InGaAl2As3Sb (P21)

This crystal was derived from Ga2Al2As3Sb (C2; itself made from GaAs by substitution) by making a 2 + 2 superlattice of Ga and In (100) planes ({001} on the underlying tetragonal axes).

VASP relaxed the cell in PBEsol, with PBE PAW potentials (Al, Ga_d, As, In_d, Sb), a 450 eV cutoff, Gaussian smearing of 0.02 eV. That geometry also served for the hybrid HSE06@PBE (GPAW). A copy was also relaxed with the machine-learned potential PET-MAD-S 1.6.

Computing times, on virtual CPUs of a shared server
Method | k-points | One run
PBEsol (VASP) | 4×4×2 | not given
HSE06@PBE (GPAW) | 3×3×1 | 81 s on 4 CPUs
PET-MAD-S 1.6 | n/a | under 1 s on 1 CPU
One run is the wall time to compute the 16-atom cell from scratch, at fixed geometry with those k-points, plus any analysis of its bands, orbitals and charges, which differs between methods.

data_InGaAl2As3Sb
_symmetry_space_group_name_H-M 'P21'
_symmetry_Int_Tables_number 4
_cell_length_a 5.896
_cell_length_b 5.886
_cell_length_c 11.776
_cell_angle_alpha 90
_cell_angle_beta 90.24
_cell_angle_gamma 90
loop_
_atom_site_label
_atom_site_fract_x
_atom_site_fract_y
_atom_site_fract_z
Al1 0.5117 0.6119 0.1237
Al2 0.0142 0.1137 0.6157
In1 0.9874 0.1367 0.1254
Ga1 0.5098 0.138 0.3825
As1 0.7393 0.3875 0.2592
As2 0.7288 0.8723 0.0001
As3 0.249 0.3765 0.5
Sb1 0.2584 0.8633 0.2587

Method | Band gap (eV) | Formation energy (eV/atom) | Volume per atom (Å³) | Bulk modulus (GPa)
PBEsol | 0.58 | −0.258 | 25.54 | n/a
HSE06@PBE | 1.29 | n/a | n/a | n/a
PET-MAD-S 1.6 | n/a | −0.416 | 25.68 | 60

In PBEsol the gap is direct in this ordered cell; the valence edge is mainly As p and Sb p. The tight-binding model GFN1-xTB has no result, as it failed a test of convergence.

At 0 K, PET-MAD-S 1.6 finds no imaginary vibration in a supercell of 64 atoms.